Relaxed structures: CsSnBr3

Biaxial strain was applied to CsSnBr3 in the (111) plane. Positive strain is tensile. The atoms and the rest of the lattice relaxed, so that the only stress is the imposed one.

CsSnBr3 (Pm-3m), unstable to distortion according to a learned potential, relaxed in PBEsol:
{"group": "Pm-3m", "cell": {"a": 5.753}, "sites": [["Br", "3c", 0, 0.5, 0.5], ["Cs", "1a", 0, 0, 0], ["Sn", "1b", 0.5, 0.5, 0.5]]}

CsSnBr3 (Pm-3m), -1.2% biaxial strain in the (111) plane, relaxed in PBEsol:
{"group": "C2/m", "cell": {"a": 8.19, "b": 8.039, "c": 5.738, "beta": 91.52}, "sites": [["Br", "2b", 0, 0.5, 0], ["Br", "4f", 0.25, 0.25, 0.5], ["Cs", "2a", 0, 0, 0], ["Sn", "2d", 0, 0.5, 0.5]]}

CsSnBr3 (Pm-3m), +1.2% biaxial strain in the (111) plane, relaxed in PBEsol:
{"group": "C2/m", "cell": {"a": 8.084, "b": 8.234, "c": 5.769, "beta": 91.48}, "sites": [["Br", "2b", 0, 0.5, 0], ["Br", "4f", 0.25, 0.25, 0.5], ["Cs", "2a", 0, 0, 0], ["Sn", "2d", 0, 0.5, 0.5]]}

CsSnBr3 (Pm-3m), +2.4% biaxial strain in the (111) plane, relaxed in PBEsol:
{"group": "C2/m", "cell": {"a": 8.038, "b": 8.332, "c": 5.788, "beta": 92.94}, "sites": [["Br", "2b", 0, 0.5, 0], ["Br", "4f", 0.25, 0.25, 0.5], ["Cs", "2a", 0, 0, 0], ["Sn", "2d", 0, 0.5, 0.5]]}

CsSnBr3 (Pm-3m), +2.4% biaxial strain in the (111) plane, other dimensions held, relaxed in PBEsol:
{"group": "C2/m", "cell": {"a": 8.2, "b": 8.332, "c": 5.845, "beta": 91.27}, "sites": [["Br", "2b", 0, 0.5, 0], ["Br", "4f", 0.25, 0.25, 0.5], ["Cs", "2a", 0, 0, 0], ["Sn", "2d", 0, 0.5, 0.5]]}
